Hf2Ti3CN4 (R-3m)

The starting structure is that of Ti5CN4 (R-3m), with 2/5 of the Ti replaced by Hf in one ordered arrangement.

Structure relaxed by r2SCAN in the program VASP. Relaxed separately: the machine-learned potential MACE-MPA-0.

Computing times, on virtual CPUs of a shared Intel Xeon server
Method | k-points | One run
r2SCAN (VASP) | 12×12×12 | 3 min on 8 CPUs
SCAN (VASP) | 12×12×12 | 8.5 min on 4 CPUs
MACE-MPA-0 | n/a | under 1 s on 1 CPU
One run is the wall time to compute the 10-atom cell from scratch, at fixed geometry with those k-points, plus any analysis of its bands, orbitals and charges, which differs between methods.

The formation energy's elemental references include diamond-cubic C. The density of states is a broadened average over interpolated bands, and can be 20% or more from the value at the Fermi level itself. The k-mesh alone can make changes of about 3% in the density of states, so its trend here is hardly resolved.

The crystal is trigonal (R-3m). Its primitive cell in POSCAR format:
Hf2Ti3CN4
1.0
-3.1124 0 0
1.5562 -2.6954 0
1.5562 0.8985 12.5575
C N Ti Hf
1 4 3 2
Direct
0 0.5 0.5
0.1907 0.0954 0.2861
0.3969 0.6985 0.0954
0.6031 0.3015 0.9046
0.8093 0.9046 0.7139
0.2078 0.6039 0.8117
0 0 0
0.7922 0.3961 0.1883
0.4042 0.2021 0.6063
0.5958 0.7979 0.3937

Property | Method and value
Formation energy (eV/atom) | r2SCAN gives −1.795, MACE-MPA-0 gives −1.634
Bulk modulus (GPa) | MACE-MPA-0 gives 274
Density of states within 0.4 eV of E_F (states/eV per atom) | r2SCAN gives 0.36

At 0 K, MACE-MPA-0 finds no imaginary vibration in a supercell of 40 atoms.